Relaxed structures: Sc3AlN4

Biaxial strain was applied to Sc3AlN4 in the (001) plane. Positive strain is tensile. Indices refer to the conventional cell of the ordered crystal (C2/m). On the cubic axes of the simpler crystal in which Al and Sc aren't told apart, (001) is of the type {311}. The atoms and the rest of the lattice relaxed, so that the only stress is the imposed one.

Sc3AlN4 (C2/m), relaxed in vdW-DF2 (VASP):
{"group": "C2/m", "cell": {"a": 10.48, "b": 3.161, "c": 5.512, "beta": 99.45}, "sites": [["Al", "2b", 0, 0.5, 0], ["N", "4i", 0.117, 0, 0.8843], ["N", "4i", 0.1241, 0.5, 0.368], ["Sc", "2c", 0, 0, 0.5], ["Sc", "4i", 0.2499, 0.5, 0.753]]}

Sc3AlN4 (C2/m), -0.75% biaxial strain in the (001) plane, relaxed in r2SCAN (VASP):
{"group": "C2/m", "cell": {"a": 10.235, "b": 3.09, "c": 5.435, "beta": 99.37}, "sites": [["Al", "2b", 0, 0.5, 0], ["N", "4i", 0.1167, 0, 0.8847], ["N", "4i", 0.124, 0.5, 0.3673], ["Sc", "2c", 0, 0, 0.5], ["Sc", "4i", 0.2495, 0.5, 0.7535]]}

Sc3AlN4 (C2/m), -0.75% biaxial strain in the (001) plane, relaxed in PBEsol (Quantum ESPRESSO):
{"group": "C2/m", "cell": {"a": 10.159, "b": 3.07, "c": 5.395, "beta": 99.33}, "sites": [["Al", "2b", 0, 0.5, 0], ["N", "4i", 0.1176, 0, 0.8838], ["N", "4i", 0.1244, 0.5, 0.369], ["Sc", "2c", 0, 0, 0.5], ["Sc", "4i", 0.249, 0.5, 0.7529]]}

Sc3AlN4 (C2/m), -0.75% biaxial strain in the (001) plane, relaxed in vdW-DF2 (VASP):
{"group": "C2/m", "cell": {"a": 10.402, "b": 3.137, "c": 5.536, "beta": 99.11}, "sites": [["Al", "2b", 0, 0.5, 0], ["N", "4i", 0.1166, 0, 0.8851], ["N", "4i", 0.1245, 0.5, 0.3692], ["Sc", "2c", 0, 0, 0.5], ["Sc", "4i", 0.2498, 0.5, 0.7533]]}

Sc3AlN4 (C2/m), +0.75% biaxial strain in the (001) plane, relaxed in r2SCAN (VASP):
{"group": "C2/m", "cell": {"a": 10.389, "b": 3.136, "c": 5.394, "beta": 99.92}, "sites": [["Al", "2b", 0, 0.5, 0], ["N", "4i", 0.1176, 0, 0.8835], ["N", "4i", 0.1232, 0.5, 0.3654], ["Sc", "2c", 0, 0, 0.5], ["Sc", "4i", 0.2498, 0.5, 0.753]]}

Sc3AlN4 (C2/m), +0.75% biaxial strain in the (001) plane, relaxed in PBEsol (Quantum ESPRESSO):
{"group": "C2/m", "cell": {"a": 10.312, "b": 3.116, "c": 5.354, "beta": 99.8}, "sites": [["Al", "2b", 0, 0.5, 0], ["N", "4i", 0.1184, 0, 0.8826], ["N", "4i", 0.1237, 0.5, 0.3673], ["Sc", "2c", 0, 0, 0.5], ["Sc", "4i", 0.2491, 0.5, 0.7523]]}

Sc3AlN4 (C2/m), +0.75% biaxial strain in the (001) plane, relaxed in vdW-DF2 (VASP):
{"group": "C2/m", "cell": {"a": 10.559, "b": 3.184, "c": 5.49, "beta": 99.83}, "sites": [["Al", "2b", 0, 0.5, 0], ["N", "4i", 0.1176, 0, 0.8835], ["N", "4i", 0.1236, 0.5, 0.3666], ["Sc", "2c", 0, 0, 0.5], ["Sc", "4i", 0.2499, 0, 0.2472]]}

Sc3AlN4 (C2/m), +1.5% biaxial strain in the (001) plane, relaxed in r2SCAN (VASP):
{"group": "C2/m", "cell": {"a": 10.467, "b": 3.16, "c": 5.376, "beta": 100.23}, "sites": [["Al", "2b", 0, 0.5, 0], ["N", "4i", 0.1181, 0, 0.8828], ["N", "4i", 0.1228, 0.5, 0.3643], ["Sc", "2c", 0, 0, 0.5], ["Sc", "4i", 0.2499, 0.5, 0.7528]]}

Sc3AlN4 (C2/m), +1.5% biaxial strain in the (001) plane, relaxed in PBEsol (Quantum ESPRESSO):
{"group": "C2/m", "cell": {"a": 10.389, "b": 3.139, "c": 5.335, "beta": 100.08}, "sites": [["Al", "2b", 0, 0.5, 0], ["N", "4i", 0.1189, 0, 0.8819], ["N", "4i", 0.1233, 0.5, 0.3663], ["Sc", "2c", 0, 0, 0.5], ["Sc", "4i", 0.2491, 0.5, 0.752]]}

Sc3AlN4 (C2/m), +1.5% biaxial strain in the (001) plane, relaxed in vdW-DF2 (VASP):
{"group": "C2/m", "cell": {"a": 10.637, "b": 3.208, "c": 5.469, "beta": 100.24}, "sites": [["Al", "2b", 0, 0.5, 0], ["N", "4i", 0.1183, 0, 0.8827], ["N", "4i", 0.123, 0.5, 0.3651], ["Sc", "2c", 0, 0, 0.5], ["Sc", "4i", 0.2497, 0, 0.2473]]}

Sc3AlN4 (C2/m), +1.5% biaxial strain in the (001) plane, other dimensions held, relaxed in r2SCAN (VASP):
{"group": "C2/m", "cell": {"a": 10.467, "b": 3.16, "c": 5.417, "beta": 99.77}, "sites": [["Al", "2b", 0, 0.5, 0], ["N", "4i", 0.1177, 0, 0.8833], ["N", "4i", 0.1233, 0.5, 0.3656], ["Sc", "2c", 0, 0, 0.5], ["Sc", "4i", 0.2499, 0, 0.2469]]}

Sc3AlN4 (C2/m), +1.5% biaxial strain in the (001) plane, other dimensions held, relaxed in PBEsol (Quantum ESPRESSO):
{"group": "C2/m", "cell": {"a": 10.389, "b": 3.139, "c": 5.376, "beta": 99.69}, "sites": [["Al", "2b", 0, 0.5, 0], ["N", "4i", 0.1186, 0, 0.8824], ["N", "4i", 0.1237, 0.5, 0.3676], ["Sc", "2c", 0, 0, 0.5], ["Sc", "4i", 0.2493, 0.5, 0.7522]]}

Sc3AlN4 (C2/m), +1.5% biaxial strain in the (001) plane, other dimensions held, relaxed in vdW-DF2 (VASP):
{"group": "C2/m", "cell": {"a": 10.637, "b": 3.208, "c": 5.514, "beta": 99.59}, "sites": [["Al", "2b", 0, 0.5, 0], ["N", "4i", 0.1177, 0, 0.8834], ["N", "4i", 0.1237, 0.5, 0.3671], ["Sc", "2c", 0, 0, 0.5], ["Sc", "4i", 0.2496, 0, 0.2472]]}
